Relaxed structures: Zn2SeTe

Biaxial strain was applied to Zn2SeTe in the (11-20) plane. Positive strain is tensile. The atoms and the rest of the lattice relaxed, so that the only stress is the imposed one.

Zn2SeTe (P3m1), relaxed in PBEsol (GPAW):
{"group": "P3m1", "cell": {"a": 4.127, "c": 6.784}, "sites": [["Se", "1b", "1/3", "2/3", 0.376], ["Te", "1c", "2/3", "1/3", 0.8721], ["Zn", "1b", "1/3", "2/3", 0.0165], ["Zn", "1c", "2/3", "1/3", 0.4854]]}

Zn2SeTe (P3m1), relaxed in PBEsol+U (VASP):
{"group": "P3m1", "cell": {"a": 4.095, "c": 6.73}, "sites": [["Se", "1b", "1/3", "2/3", 0.3764], ["Te", "1c", "2/3", "1/3", 0.8718], ["Zn", "1b", "1/3", "2/3", 0.0178], ["Zn", "1c", "2/3", "1/3", 0.484]]}

Zn2SeTe (P3m1), relaxed in PBE+D3 (SIESTA):
{"group": "P3m1", "cell": {"a": 4.205, "c": 6.902}, "sites": [["Se", "1b", "1/3", "2/3", 0.3771], ["Te", "1c", "2/3", "1/3", 0.8718], ["Zn", "1b", "1/3", "2/3", 0.018], ["Zn", "1c", "2/3", "1/3", 0.4831]]}

Zn2SeTe (P3m1), -0.5% biaxial strain in the (11-20) plane, relaxed in PBEsol (GPAW):
{"group": "Cm", "cell": {"a": 7.112, "b": 4.144, "c": 6.749, "beta": 90.0}, "sites": [["Se", "2a", 0.3321, 0, 0.3766], ["Te", "2a", 0.1682, 0.5, 0.8724], ["Zn", "2a", 0.1663, 0.5, 0.4849], ["Zn", "2a", 0.3335, 0, 0.0162]]}

Zn2SeTe (P3m1), -0.5% biaxial strain in the (11-20) plane, relaxed in PBEsol+U (VASP):
{"group": "Cm", "cell": {"a": 7.057, "b": 4.112, "c": 6.696, "beta": 90.0}, "sites": [["Se", "2a", 0.332, 0, 0.3769], ["Te", "2a", 0.1682, 0.5, 0.8721], ["Zn", "2a", 0.1662, 0.5, 0.4835], ["Zn", "2a", 0.3336, 0, 0.0175]]}

Zn2SeTe (P3m1), -0.5% biaxial strain in the (11-20) plane, relaxed in PBE+D3 (SIESTA):
{"group": "Cm", "cell": {"a": 7.246, "b": 4.221, "c": 6.869, "beta": 90.0}, "sites": [["Se", "2a", 0.331, 0, 0.3777], ["Te", "2a", 0.1692, 0.5, 0.8721], ["Zn", "2a", 0.1651, 0.5, 0.4825], ["Zn", "2a", 0.3347, 0, 0.0177]]}

Zn2SeTe (P3m1), -1% biaxial strain in the (11-20) plane, relaxed in PBEsol (GPAW):
{"group": "Cm", "cell": {"a": 7.076, "b": 4.162, "c": 6.716, "beta": 90.0}, "sites": [["Se", "2a", 0.3306, 0, 0.3771], ["Te", "2a", 0.1699, 0.5, 0.8727], ["Zn", "2a", 0.1658, 0.5, 0.4843], ["Zn", "2a", 0.3338, 0, 0.0158]]}

Zn2SeTe (P3m1), -1% biaxial strain in the (11-20) plane, relaxed in PBEsol+U (VASP):
{"group": "Cm", "cell": {"a": 7.021, "b": 4.129, "c": 6.662, "beta": 90.0}, "sites": [["Se", "2a", 0.3305, 0, 0.3775], ["Te", "2a", 0.1699, 0.5, 0.8723], ["Zn", "2a", 0.1656, 0.5, 0.4829], ["Zn", "2a", 0.3339, 0, 0.0172]]}

Zn2SeTe (P3m1), -1% biaxial strain in the (11-20) plane, relaxed in PBE+D3 (SIESTA):
{"group": "Cm", "cell": {"a": 7.209, "b": 4.244, "c": 6.834, "beta": 90.0}, "sites": [["Se", "2a", 0.3294, 0, 0.3782], ["Te", "2a", 0.171, 0.5, 0.8725], ["Zn", "2a", 0.1649, 0.5, 0.4821], ["Zn", "2a", 0.3347, 0, 0.0172]]}

Zn2SeTe (P3m1), -1.5% biaxial strain in the (11-20) plane, relaxed in PBEsol (GPAW):
{"group": "Cm", "cell": {"a": 7.04, "b": 4.181, "c": 6.682, "beta": 90.0}, "sites": [["Se", "2a", 0.3288, 0, 0.3777], ["Te", "2a", 0.1718, 0.5, 0.873], ["Zn", "2a", 0.165, 0.5, 0.4838], ["Zn", "2a", 0.3343, 0, 0.0155]]}

Zn2SeTe (P3m1), -1.5% biaxial strain in the (11-20) plane, relaxed in PBEsol+U (VASP):
{"group": "Cm", "cell": {"a": 6.986, "b": 4.148, "c": 6.628, "beta": 90.0}, "sites": [["Se", "2a", 0.3289, 0, 0.3781], ["Te", "2a", 0.1718, 0.5, 0.8726], ["Zn", "2a", 0.165, 0.5, 0.4824], ["Zn", "2a", 0.3343, 0, 0.0169]]}

Zn2SeTe (P3m1), -1.5% biaxial strain in the (11-20) plane, relaxed in r2SCAN (GPAW):
{"group": "Cm", "cell": {"a": 7.077, "b": 4.199, "c": 6.715, "beta": 90.0}, "sites": [["Se", "2a", 0.3291, 0, 0.377], ["Te", "2a", 0.1716, 0.5, 0.8733], ["Zn", "2a", 0.165, 0.5, 0.4842], ["Zn", "2a", 0.3343, 0, 0.0154]]}

Zn2SeTe (P3m1), -1.5% biaxial strain in the (11-20) plane, relaxed in PBE+D3 (SIESTA):
{"group": "Cm", "cell": {"a": 7.173, "b": 4.265, "c": 6.8, "beta": 90.0}, "sites": [["Se", "2a", 0.3278, 0, 0.3788], ["Te", "2a", 0.1728, 0.5, 0.8728], ["Zn", "2a", 0.1645, 0.5, 0.4815], ["Zn", "2a", 0.335, 0, 0.0169]]}

Zn2SeTe (P3m1), -1.5% biaxial strain in the (11-20) plane, other dimensions held, relaxed in PBEsol (GPAW):
{"group": "Cm", "cell": {"a": 7.04, "b": 4.127, "c": 6.682, "beta": 90.0}, "sites": [["Se", "2a", 0.3309, 0, 0.3773], ["Te", "2a", 0.1695, 0.5, 0.8722], ["Zn", "2a", 0.1658, 0.5, 0.4842], ["Zn", "2a", 0.3338, 0, 0.0163]]}

Zn2SeTe (P3m1), -1.5% biaxial strain in the (11-20) plane, other dimensions held, relaxed in PBEsol+U (VASP):
{"group": "Cm", "cell": {"a": 6.986, "b": 4.095, "c": 6.628, "beta": 90.0}, "sites": [["Se", "2a", 0.3309, 0, 0.3778], ["Te", "2a", 0.1694, 0.5, 0.8719], ["Zn", "2a", 0.1658, 0.5, 0.4827], ["Zn", "2a", 0.3338, 0, 0.0177]]}

Zn2SeTe (P3m1), -1.5% biaxial strain in the (11-20) plane, other dimensions held, relaxed in PBE+D3 (SIESTA):
{"group": "Cm", "cell": {"a": 7.173, "b": 4.204, "c": 6.8, "beta": 90.0}, "sites": [["Se", "2a", 0.3312, 0, 0.3783], ["Te", "2a", 0.169, 0.5, 0.872], ["Zn", "2a", 0.1665, 0.5, 0.482], ["Zn", "2a", 0.3333, 0, 0.0177]]}
